Relaxed structures: Al6Si5

Hydrostatic pressure was applied to Al6Si5. The atoms and the lattice relaxed at each pressure.

Al6Si5 (R-3c), at 5 GPa, relaxed in HSE06 (VASP):
{"group": "R-3c", "cell": {"a": 11.05, "c": 11.297}, "sites": [["Al", "36f", 0.0747, 0.2386, 0.9086], ["Si", "12c", 0, 0, 0.1464], ["Si", "18e", 0, 0.3523, 0.75]]}

Al6Si5 (R-3c), at 5 GPa, relaxed in PBEsol (Quantum ESPRESSO):
{"group": "R-3c", "cell": {"a": 11.016, "c": 11.296}, "sites": [["Al", "36f", 0.0739, 0.2387, 0.909], ["Si", "12c", 0, 0, 0.1464], ["Si", "18e", 0, 0.3518, 0.75]]}

Al6Si5 (R-3c), at 5 GPa, relaxed in r2SCAN (VASP):
{"group": "R-3c", "cell": {"a": 11.068, "c": 11.313}, "sites": [["Al", "36f", 0.0754, 0.2389, 0.9096], ["Si", "12c", 0, 0, 0.1466], ["Si", "18e", 0, 0.3499, 0.75]]}

Al6Si5 (R-3c), at 10 GPa, relaxed in HSE06 (VASP):
{"group": "R-3c", "cell": {"a": 10.867, "c": 11.17}, "sites": [["Al", "36f", 0.0739, 0.2388, 0.9084], ["Si", "12c", 0, 0, 0.1463], ["Si", "18e", 0, 0.3533, 0.75]]}

Al6Si5 (R-3c), at 10 GPa, relaxed in PBEsol (Quantum ESPRESSO):
{"group": "R-3c", "cell": {"a": 10.822, "c": 11.176}, "sites": [["Al", "36f", 0.073, 0.239, 0.9085], ["Si", "12c", 0, 0, 0.1464], ["Si", "18e", 0, 0.3534, 0.75]]}

Al6Si5 (R-3c), at 10 GPa, relaxed in r2SCAN (VASP):
{"group": "R-3c", "cell": {"a": 10.885, "c": 11.18}, "sites": [["Al", "36f", 0.0747, 0.2391, 0.9096], ["Si", "12c", 0, 0, 0.1464], ["Si", "18e", 0, 0.3506, 0.75]]}

Al6Si5 (R-3c), at 15 GPa, relaxed in HSE06 (VASP):
{"group": "R-3c", "cell": {"a": 10.707, "c": 11.068}, "sites": [["Al", "36f", 0.0731, 0.239, 0.908], ["Si", "12c", 0, 0, 0.1463], ["Si", "18e", 0, 0.3546, 0.75]]}

Al6Si5 (R-3c), at 15 GPa, relaxed in PBEsol (Quantum ESPRESSO):
{"group": "R-3c", "cell": {"a": 10.65, "c": 11.086}, "sites": [["Al", "36f", 0.0718, 0.2392, 0.9077], ["Si", "12c", 0, 0, 0.1466], ["Si", "18e", 0, 0.3555, 0.75]]}

Al6Si5 (R-3c), at 15 GPa, relaxed in r2SCAN (VASP):
{"group": "R-3c", "cell": {"a": 10.725, "c": 11.074}, "sites": [["Al", "36f", 0.0739, 0.2394, 0.9095], ["Si", "12c", 0, 0, 0.1464], ["Si", "18e", 0, 0.3515, 0.75]]}

Al6Si5 (R-3c), at 20 GPa, relaxed in HSE06 (VASP):
{"group": "R-3c", "cell": {"a": 10.563, "c": 10.986}, "sites": [["Al", "36f", 0.0721, 0.2392, 0.9074], ["Si", "12c", 0, 0, 0.1464], ["Si", "18e", 0, 0.3561, 0.75]]}

Al6Si5 (R-3c), at 20 GPa, relaxed in PBEsol (Quantum ESPRESSO):
{"group": "R-3c", "cell": {"a": 10.492, "c": 11.019}, "sites": [["Al", "36f", 0.0703, 0.2395, 0.9065], ["Si", "12c", 0, 0, 0.1469], ["Si", "18e", 0, 0.3583, 0.75]]}

Al6Si5 (R-3c), at 20 GPa, relaxed in r2SCAN (VASP):
{"group": "R-3c", "cell": {"a": 10.58, "c": 10.991}, "sites": [["Al", "36f", 0.0731, 0.2396, 0.9092], ["Si", "12c", 0, 0, 0.1465], ["Si", "18e", 0, 0.3526, 0.75]]}
